Relaxed structures: Ti4Mo5

In Ti4Mo5, a fraction x of the Ti atoms was replaced by Ta. Every composition used one cell of 9 atoms with 4 of these sites, and the atoms and the lattice relaxed.

Ti4Mo5 (Fmmm), relaxed in r2SCAN (VASP):
{"group": "Fmmm", "cell": {"a": 4.58, "b": 9.434, "c": 13.3}, "sites": [["Mo", "4a", 0, 0, 0], ["Mo", "8h", 0, 0.1649, 0.5], ["Mo", "8i", 0, 0, 0.3384], ["Ti", "16m", 0, 0.1568, 0.1639]]}

Ti4Mo5 (Fmmm), relaxed in PBEsol (GPAW):
{"group": "Fmmm", "cell": {"a": 4.503, "b": 9.352, "c": 13.239}, "sites": [["Mo", "4a", 0, 0, 0], ["Mo", "8h", 0, 0.1655, 0.5], ["Mo", "8i", 0, 0, 0.3374], ["Ti", "16m", 0, 0.1578, 0.1645]]}

TaTi3Mo5 (Cm), relaxed in PBEsol (GPAW):
{"group": "Cm", "cell": {"a": 9.412, "b": 4.503, "c": 8.133, "beta": 125.15}, "sites": [["Mo", "2a", 0.0011, 0, 0.0011], ["Mo", "2a", 0.1623, 0.5, 0.3251], ["Mo", "2a", 0.1666, 0.5, 0.0012], ["Mo", "2a", 0.3358, 0, 0.0019], ["Mo", "2a", 0.337, 0, 0.6747], ["Ta", "2a", 0.1731, 0.5, 0.6665], ["Ti", "2a", 0.0059, 0, 0.3289], ["Ti", "2a", 0.3228, 0, 0.33], ["Ti", "2a", 0.4953, 0.5, 0.6706]]}

Ta2Ti2Mo5 (Fmm2), relaxed in PBEsol (GPAW):
{"group": "Fmm2", "cell": {"a": 4.5, "b": 13.367, "c": 9.475}, "sites": [["Mo", "4a", 0, 0, 0.0009], ["Mo", "4a", 0, 0, 0.3351], ["Mo", "4a", 0, 0, 0.6659], ["Mo", "8c", 0, 0.1629, 0.4995], ["Ta", "8c", 0, 0.1658, 0.8394], ["Ti", "8c", 0, 0.1651, 0.1601]]}

Ta3TiMo5 (Cm), relaxed in PBEsol (GPAW):
{"group": "Cm", "cell": {"a": 9.537, "b": 4.508, "c": 8.222, "beta": 125.3}, "sites": [["Mo", "2a", 0.0001, 0, 0.9993], ["Mo", "2a", 0.1632, 0.5, 0.3266], ["Mo", "2a", 0.1646, 0.5, 0.9985], ["Mo", "2a", 0.3345, 0, 0.999], ["Mo", "2a", 0.3363, 0, 0.6735], ["Ta", "2a", 0.0032, 0, 0.3312], ["Ta", "2a", 0.1741, 0.5, 0.6693], ["Ta", "2a", 0.3281, 0, 0.332], ["Ti", "2a", 0.4958, 0.5, 0.6706]]}

Ta4Mo5 (Fmmm), relaxed in r2SCAN (VASP):
{"group": "Fmmm", "cell": {"a": 4.553, "b": 9.685, "c": 13.562}, "sites": [["Mo", "4a", 0, 0, 0], ["Mo", "8h", 0, 0.1647, 0.5], ["Mo", "8i", 0, 0, 0.3367], ["Ta", "16m", 0, 0.1614, 0.1654]]}

Ta4Mo5 (Fmmm), relaxed in PBEsol (GPAW):
{"group": "Fmmm", "cell": {"a": 4.521, "b": 9.6, "c": 13.471}, "sites": [["Mo", "4a", 0, 0, 0], ["Mo", "8h", 0, 0.1648, 0.5], ["Mo", "8i", 0, 0, 0.3365], ["Ta", "16m", 0, 0.1621, 0.1653]]}
